Relaxed structures: Cd5S3Se2

In Cd5S3Se2, every Cd atom was replaced by Mg, Zn or Hg. Each began in the structure of Cd5S3Se2, and the atoms and the lattice relaxed within its symmetry.

Mg5S3Se2 (R3m), relaxed in PBE (VASP):
{"group": "R3m", "cell": {"a": 4.107, "c": 50.387}, "sites": [["Mg", "3a", 0, 0, 0.2024], ["Mg", "3a", 0, 0, 0.4013], ["Mg", "3a", 0, 0, 0.6001], ["Mg", "3a", 0, 0, 0.7988], ["Mg", "3a", 0, 0, 0.9976], ["S", "3a", 0, 0, 0.2514], ["S", "3a", 0, 0, 0.4502], ["S", "3a", 0, 0, 0.649], ["Se", "3a", 0, 0, 0.0491], ["Se", "3a", 0, 0, 0.8502]]}

Zn5S3Se2 (R3m), relaxed in PBE (VASP):
{"group": "R3m", "cell": {"a": 3.932, "c": 48.208}, "sites": [["S", "3a", 0, 0, 0.2512], ["S", "3a", 0, 0, 0.4501], ["S", "3a", 0, 0, 0.649], ["Se", "3a", 0, 0, 0.0492], ["Se", "3a", 0, 0, 0.8503], ["Zn", "3a", 0, 0, 0.2024], ["Zn", "3a", 0, 0, 0.4013], ["Zn", "3a", 0, 0, 0.6], ["Zn", "3a", 0, 0, 0.7988], ["Zn", "3a", 0, 0, 0.9977]]}

Zn5S3Se2 (R3m), relaxed in LDA (CP2K):
{"group": "R3m", "cell": {"a": 3.832, "c": 46.979}, "sites": [["S", "3a", 0, 0, 0.351], ["S", "3a", 0, 0, 0.5498], ["S", "3a", 0, 0, 0.7487], ["Se", "3a", 0, 0, 0.1498], ["Se", "3a", 0, 0, 0.9509], ["Zn", "3a", 0, 0, 0.0024], ["Zn", "3a", 0, 0, 0.2012], ["Zn", "3a", 0, 0, 0.4], ["Zn", "3a", 0, 0, 0.5987], ["Zn", "3a", 0, 0, 0.7975]]}

Hg5S3Se2 (R3m), relaxed in PBE (VASP):
{"group": "R3m", "cell": {"a": 4.318, "c": 52.982}, "sites": [["Hg", "3a", 0, 0, 0.2023], ["Hg", "3a", 0, 0, 0.4013], ["Hg", "3a", 0, 0, 0.6], ["Hg", "3a", 0, 0, 0.799], ["Hg", "3a", 0, 0, 0.9979], ["S", "3a", 0, 0, 0.2512], ["S", "3a", 0, 0, 0.4501], ["S", "3a", 0, 0, 0.6491], ["Se", "3a", 0, 0, 0.049], ["Se", "3a", 0, 0, 0.8501]]}

Hg5S3Se2 (R3m), held on the lattice of Cd5S3Se2, relaxed in PBE (VASP):
{"group": "R3m", "cell": {"a": 4.269, "c": 52.351}, "sites": [["Hg", "3a", 0, 0, 0.2024], ["Hg", "3a", 0, 0, 0.4013], ["Hg", "3a", 0, 0, 0.6], ["Hg", "3a", 0, 0, 0.7989], ["Hg", "3a", 0, 0, 0.9978], ["S", "3a", 0, 0, 0.2513], ["S", "3a", 0, 0, 0.4502], ["S", "3a", 0, 0, 0.6492], ["Se", "3a", 0, 0, 0.049], ["Se", "3a", 0, 0, 0.85]]}

Hg5S3Se2 (R3m), held on the lattice of Cd5S3Se2, relaxed in LDA (CP2K):
{"group": "R3m", "cell": {"a": 4.168, "c": 51.08}, "sites": [["Hg", "3a", 0, 0, 0.2024], ["Hg", "3a", 0, 0, 0.4013], ["Hg", "3a", 0, 0, 0.5999], ["Hg", "3a", 0, 0, 0.7988], ["Hg", "3a", 0, 0, 0.9977], ["S", "3a", 0, 0, 0.2514], ["S", "3a", 0, 0, 0.4503], ["S", "3a", 0, 0, 0.6492], ["Se", "3a", 0, 0, 0.0489], ["Se", "3a", 0, 0, 0.85]]}
